YRuPdSi2 (I-4m2)

YRuPdSi2 was built from YRuIrSi2 (I-4m2) by replacing Ir by Pd.

Our DFT code relaxed the cell in r2SCAN, with our DFT code's soft PAW datasets, plane waves to 500 eV, Gaussian smearing of 0.1 eV. A copy was also relaxed with PBEsol (our DFT code).

Computing times, on virtual CPUs of a shared Intel Xeon server
Method | k-points | One run
r2SCAN (our DFT code) | 9×9×9 | 95 s on 1 CPU
PBEsol (our DFT code) | 9×9×9 | 59 s on 1 CPU
SCAN+rVV10 (VASP) | 9×9×9 | not given
r2SCAN+SOC (our DFT code) | 9×9×9 | 2.9 min on 1 CPU
HSE06 (our DFT code) | 7×7×7 | 2.2 min on 2 CPUs
One run is the wall time to compute the 5-atom cell from scratch, at fixed geometry with those k-points, plus any analysis of its bands, orbitals and charges, which differs between methods.

The plasma energy is the unscreened one, from the bands' slopes on the Fermi surface, which was sampled on a fine grid of its own, and not on the k-mesh. It is not the plasmon's energy, which is shifted by transitions between bands. Among metals that have been measured, Drude fits to optical data mostly come within 10% of such values for simple and noble metals. They are up to about 40% lower for transition metals and their compounds, and lower still for strongly correlated ones. The mean over directions is a root mean square. The resistivity is only the part that phonons cause in a perfect, ordered crystal, by the Boltzmann equation with harmonic phonons and no thermal expansion. In tests, half of 74 compounds measured 1.1 to 2 times r2SCAN's value, or 1.2 to 2.1 times PBEsol's, in part from their defects. A quarter measured more, carbides often several times as much, and a few about a third less than was computed. The mean over directions is the inverse of the mean conductivity, and is near a polycrystal's value.

Property | Method and value
Formation energy (eV/atom) | r2SCAN gives −0.970, PBEsol gives −0.972
Volume per atom (Å³) | r2SCAN gives 16.53, PBEsol gives 16.23
Resistivity from phonons at 300 K (mean over directions), in μΩ cm | r2SCAN gives 21.9, PBEsol gives 19.7
Drude plasma energy (mean over directions), in eV | r2SCAN gives 4.15, PBEsol gives 4.17

It has no band gap in r2SCAN, and the states at the Fermi level are mainly Ru d and Y d. It has none in HSE06 either.

At 0 K, r2SCAN finds no imaginary vibration in a supercell of 320 atoms.

The crystal is tetragonal (I-4m2). Its primitive cell in fractional coordinates:
a, b, c = 4.059, 4.059, 5.78 Å; α, β, γ = 110.55°, 110.55°, 90°
Si 0.6211 0.6211 0.2421
Si 0.3789 0.3789 0.7579
Y 0 0 0
Ru 0.25 0.75 0.5
Pd 0.75 0.25 0.5